Relaxed structures: Ga7AlSb8

One point defect at a time was put into Ga7AlSb8: Ga vacancy (site 1 of 5); Ga vacancy (site 2 of 5); Al-on-Ga antisite (site 2 of 5). The perfect cell has 32 atoms. Its lattice was held, and the atoms relaxed.

Ga7AlSb8 (Pmm2), relaxed in r2SCAN:
{"group": "Pmm2", "cell": {"a": 4.345, "b": 8.691, "c": 12.247}, "sites": [["Al", "1d", 0.5, 0.5, 0.9997], ["Ga", "1c", 0.5, 0, 0.0003], ["Ga", "1c", 0.5, 0, 0.5001], ["Ga", "1d", 0.5, 0.5, 0.4999], ["Ga", "2g", 0, 0.2493, 0.2505], ["Ga", "2g", 0, 0.2495, 0.7495], ["Sb", "1a", 0, 0, 0.3756], ["Sb", "1a", 0, 0, 0.8751], ["Sb", "1b", 0, 0.5, 0.3749], ["Sb", "1b", 0, 0.5, 0.8738], ["Sb", "2h", 0.5, 0.2492, 0.1255], ["Sb", "2h", 0.5, 0.2498, 0.6247]]}

A neutral Ga vacancy (site 1 of 5) in Ga7AlSb8 (Pmm2), 32-atom cell, relaxed in r2SCAN:
{"group": "Amm2", "cell": {"a": 8.691, "b": 8.691, "c": 24.493}, "sites": [["Al", "2b", 0.5, 0, 0.5001], ["Al", "2b", 0.5, 0, 0.999], ["Ga", "2a", 0, 0, 0.2502], ["Ga", "2a", 0, 0, 0.5007], ["Ga", "2a", 0, 0, 0.7501], ["Ga", "2b", 0.5, 0, 0.2518], ["Ga", "2b", 0.5, 0, 0.7482], ["Ga", "8f", 0.243, 0.2476, 0.1225], ["Ga", "8f", 0.2478, 0.2423, 0.8776], ["Sb", "4c", 0.2317, 0, 0.9444], ["Sb", "4c", 0.2464, 0, 0.6856], ["Sb", "4c", 0.2487, 0, 0.437], ["Sb", "4c", 0.2502, 0, 0.1874], ["Sb", "4d", 0, 0.2335, 0.0555], ["Sb", "4d", 0, 0.2496, 0.8131], ["Sb", "4e", 0.5, 0.2456, 0.8138], ["Sb", "4e", 0.5, 0.249, 0.063]]}

A neutral Ga vacancy (site 1 of 5) in Ga7AlSb8 (Pmm2), 32-atom cell, relaxed in PBEsol:
{"group": "Amm2", "cell": {"a": 8.665, "b": 8.664, "c": 24.378}, "sites": [["Al", "2b", 0.5, 0, 0.5001], ["Al", "2b", 0.5, 0, 0.9968], ["Ga", "2a", 0, 0, 0.2503], ["Ga", "2a", 0, 0, 0.5023], ["Ga", "2a", 0, 0, 0.7497], ["Ga", "2b", 0.5, 0, 0.2532], ["Ga", "2b", 0.5, 0, 0.7472], ["Ga", "8f", 0.2414, 0.2461, 0.1215], ["Ga", "8f", 0.2469, 0.2398, 0.8786], ["Sb", "4c", 0.2204, 0, 0.9475], ["Sb", "4c", 0.2453, 0, 0.6844], ["Sb", "4c", 0.2474, 0, 0.4372], ["Sb", "4c", 0.251, 0, 0.1876], ["Sb", "4d", 0, 0.2233, 0.0527], ["Sb", "4d", 0, 0.2491, 0.8134], ["Sb", "4e", 0.5, 0.2433, 0.8147], ["Sb", "4e", 0.5, 0.2471, 0.0625]]}

A neutral Ga vacancy (site 2 of 5) in Ga7AlSb8 (Pmm2), 32-atom cell, relaxed in r2SCAN:
31
Lattice="8.6909 0 0 0 -8.6911 0 -4.3454 0 -12.2467" pbc="T T T"
Sb -2.173 -8.66 -10.769
Sb -2.173 -4.377 -10.755
Sb 2.173 -4.345 -10.703
Sb 2.173 -0.005 -10.722
Ga -2.173 -6.522 -9.179
Ga 2.173 -6.526 -9.172
Ga -2.173 -2.17 -9.229
Ga 2.173 -2.169 -9.133
Sb -0.005 -6.52 -7.627
Sb 4.351 -6.52 -7.627
Sb -0.042 -2.169 -7.618
Sb 4.387 -2.169 -7.618
Ga -0.067 -4.358 -6.052
Ga 4.413 -4.358 -6.052
Ga -0.069 -8.675 -6.049
Ga 4.414 -8.675 -6.049
Sb 2.173 -8.688 -4.604
Sb 2.173 -4.351 -4.598
Sb 6.518 -8.522 -4.402
Sb 6.518 -4.491 -4.41
Ga 2.173 -2.169 -3.066
Ga 6.518 -2.158 -3.1
Ga 2.173 -6.525 -3.046
Sb -0.148 -6.533 -1.722
Sb 4.493 -6.533 -1.722
Sb -0.011 -2.169 -1.54
Sb 4.356 -2.169 -1.54
Ga -0.022 -8.634 -0.077
Ga 4.367 -8.634 -0.077
Al 4.369 -4.405 -0.065
Al 8.667 -4.405 -0.065

A neutral Ga vacancy (site 2 of 5) in Ga7AlSb8 (Pmm2), 32-atom cell, relaxed in PBEsol:
31
Lattice="8.6639 0 0 0 -8.6654 0 -4.3319 0 -12.189" pbc="T T T"
Sb -2.166 -8.625 -10.743
Sb -2.166 -4.373 -10.732
Sb 2.166 -0.012 -10.668
Sb 2.166 -4.326 -10.649
Ga -2.166 -2.164 -9.21
Ga -2.166 -6.502 -9.14
Ga 2.166 -6.507 -9.127
Ga 2.166 -2.163 -9.061
Sb -0.008 -6.501 -7.582
Sb 4.34 -6.501 -7.582
Sb -0.059 -2.163 -7.563
Sb 4.391 -2.163 -7.563
Ga -0.086 -8.645 -6
Ga 4.418 -8.645 -6
Ga -0.085 -4.351 -6.001
Ga 4.417 -4.351 -6.001
Sb 2.166 -8.651 -4.573
Sb 2.166 -4.346 -4.569
Sb 6.498 -8.41 -4.314
Sb 6.498 -4.556 -4.321
Ga 2.166 -2.161 -3.051
Ga 6.498 -2.148 -3.127
Ga 2.166 -6.503 -2.991
Sb -0.235 -6.519 -1.784
Sb 4.567 -6.519 -1.784
Sb -0.022 -2.162 -1.543
Sb 4.354 -2.162 -1.543
Ga -0.032 -8.593 -0.095
Ga 4.364 -8.593 -0.095
Al 4.368 -4.411 -0.089
Al 8.628 -4.411 -0.089

A neutral Al-on-Ga antisite (site 2 of 5) in Ga7AlSb8 (Pmm2), 32-atom cell, relaxed in r2SCAN:
32
Lattice="8.6909 0 0 0 -8.6911 0 -4.3454 0 -12.2467" pbc="T T T"
Al -4.341 -4.345 -12.24
Al -0.004 -4.345 -12.24
Sb 2.173 -8.69 -10.719
Sb -2.173 -4.342 -10.696
Sb 2.173 -4.347 -10.705
Sb -2.173 -0.003 -10.711
Ga -2.173 -6.522 -9.177
Ga 2.173 -6.523 -9.179
Ga -2.173 -2.168 -9.173
Ga 2.173 -2.169 -9.185
Sb 0.001 -6.52 -7.651
Sb 4.345 -6.52 -7.651
Sb 0.005 -2.171 -7.655
Sb 4.341 -2.171 -7.655
Ga 0.003 -4.342 -6.126
Ga 4.343 -4.342 -6.126
Ga 0.003 -0.003 -6.128
Ga 4.343 -0.003 -6.128
Sb 2.173 -4.345 -4.591
Sb 6.518 -4.338 -4.599
Sb 2.173 0 -4.599
Sb 6.518 -0.007 -4.607
Ga 2.173 -6.524 -3.067
Al 6.518 -6.524 -3.067
Ga 2.173 -2.166 -3.068
Ga 6.518 -2.166 -3.071
Sb 0.008 -6.525 -1.53
Sb 4.338 -6.525 -1.53
Sb 0 -2.167 -1.538
Sb 4.346 -2.167 -1.538
Ga 0.004 -0.003 0.001
Ga 4.342 -0.003 0.001

A neutral Al-on-Ga antisite (site 2 of 5) in Ga7AlSb8 (Pmm2), 32-atom cell, relaxed in PBEsol:
32
Lattice="8.6639 0 0 0 -8.6654 0 -4.3319 0 -12.189" pbc="T T T"
Al -4.328 -4.332 -12.183
Al -0.004 -4.332 -12.183
Ga -4.328 -0.004 -12.187
Ga -0.004 -0.004 -12.187
Sb 2.166 -8.664 -10.668
Sb 2.166 -4.335 -10.652
Sb -2.166 -0.003 -10.66
Sb -2.166 -4.328 -10.643
Ga -2.166 -6.503 -9.134
Ga 2.166 -6.504 -9.135
Ga -2.166 -2.161 -9.128
Ga 2.166 -2.162 -9.143
Sb 0 -6.501 -7.614
Sb 4.332 -6.501 -7.614
Sb 0.006 -2.164 -7.618
Sb 4.326 -2.164 -7.618
Ga 0.003 -4.33 -6.097
Ga 4.329 -4.33 -6.097
Ga 0.003 -0.003 -6.099
Ga 4.329 -0.003 -6.099
Sb 2.166 -4.332 -4.569
Sb 6.498 -4.323 -4.578
Sb 2.166 0.001 -4.578
Sb 6.498 -0.007 -4.587
Ga 2.166 -6.505 -3.054
Al 6.498 -6.504 -3.052
Ga 2.166 -2.159 -3.054
Ga 6.498 -2.159 -3.057
Sb 0.01 -6.508 -1.523
Sb 4.322 -6.508 -1.523
Sb 0 -2.159 -1.532
Sb 4.332 -2.159 -1.532
